Relaxed structures: CaC2

Biaxial strain was applied to CaC2 in the (100) plane. Positive strain is tensile. The atoms and the rest of the lattice relaxed, so that the only stress is the imposed one.

CaC2 (I4/mmm), relaxed in optB88-vdW (VASP):
{"group": "I4/mmm", "cell": {"a": 3.844, "c": 6.37}, "sites": [["C", "4e", 0, 0, 0.4013], ["Ca", "2a", 0, 0, 0]]}

CaC2 (I4/mmm), +0.8% biaxial strain in the (100) plane, relaxed in PBEsol (Quantum ESPRESSO):
{"group": "Immm", "cell": {"a": 3.804, "b": 3.848, "c": 6.386}, "sites": [["C", "4i", 0, 0, 0.401], ["Ca", "2a", 0, 0, 0]]}

CaC2 (I4/mmm), +0.8% biaxial strain in the (100) plane, relaxed in optB88-vdW (VASP):
{"group": "Immm", "cell": {"a": 3.83, "b": 3.875, "c": 6.421}, "sites": [["C", "4i", 0, 0, 0.402], ["Ca", "2a", 0, 0, 0]]}

CaC2 (I4/mmm), +0.8% biaxial strain in the (100) plane, relaxed in r2SCAN (VASP):
{"group": "Immm", "cell": {"a": 3.858, "b": 3.903, "c": 6.458}, "sites": [["C", "4i", 0, 0, 0.4028], ["Ca", "2a", 0, 0, 0]]}

CaC2 (I4/mmm), +1.6% biaxial strain in the (100) plane, relaxed in PBEsol (Quantum ESPRESSO):
{"group": "Immm", "cell": {"a": 3.79, "b": 3.879, "c": 6.437}, "sites": [["C", "4i", 0, 0, 0.4017], ["Ca", "2a", 0, 0, 0]]}

CaC2 (I4/mmm), +1.6% biaxial strain in the (100) plane, relaxed in optB88-vdW (VASP):
{"group": "Immm", "cell": {"a": 3.816, "b": 3.906, "c": 6.472}, "sites": [["C", "4i", 0, 0, 0.4027], ["Ca", "2a", 0, 0, 0]]}

CaC2 (I4/mmm), +1.6% biaxial strain in the (100) plane, relaxed in r2SCAN (VASP):
{"group": "Immm", "cell": {"a": 3.845, "b": 3.934, "c": 6.509}, "sites": [["C", "4i", 0, 0, 0.4035], ["Ca", "2a", 0, 0, 0]]}

CaC2 (I4/mmm), +2.4% biaxial strain in the (100) plane, relaxed in PBEsol (Quantum ESPRESSO):
{"group": "Immm", "cell": {"a": 3.778, "b": 3.909, "c": 6.487}, "sites": [["C", "4i", 0, 0, 0.4024], ["Ca", "2a", 0, 0, 0]]}

CaC2 (I4/mmm), +2.4% biaxial strain in the (100) plane, relaxed in optB88-vdW (VASP):
{"group": "Immm", "cell": {"a": 3.803, "b": 3.937, "c": 6.523}, "sites": [["C", "4i", 0, 0, 0.4034], ["Ca", "2a", 0, 0, 0]]}

CaC2 (I4/mmm), +2.4% biaxial strain in the (100) plane, relaxed in r2SCAN (VASP):
{"group": "Immm", "cell": {"a": 3.832, "b": 3.965, "c": 6.56}, "sites": [["C", "4i", 0, 0, 0.4042], ["Ca", "2a", 0, 0, 0]]}

CaC2 (I4/mmm), +2.4% biaxial strain in the (100) plane, other dimensions held, relaxed in PBEsol (Quantum ESPRESSO):
{"group": "Immm", "cell": {"a": 3.818, "b": 3.909, "c": 6.487}, "sites": [["C", "4i", 0, 0, 0.4024], ["Ca", "2a", 0, 0, 0]]}

CaC2 (I4/mmm), +2.4% biaxial strain in the (100) plane, other dimensions held, relaxed in optB88-vdW (VASP):
{"group": "Immm", "cell": {"a": 3.844, "b": 3.937, "c": 6.523}, "sites": [["C", "4i", 0, 0, 0.4034], ["Ca", "2a", 0, 0, 0]]}

CaC2 (I4/mmm), +2.4% biaxial strain in the (100) plane, other dimensions held, relaxed in r2SCAN (VASP):
{"group": "Immm", "cell": {"a": 3.872, "b": 3.965, "c": 6.56}, "sites": [["C", "4i", 0, 0, 0.4042], ["Ca", "2a", 0, 0, 0]]}
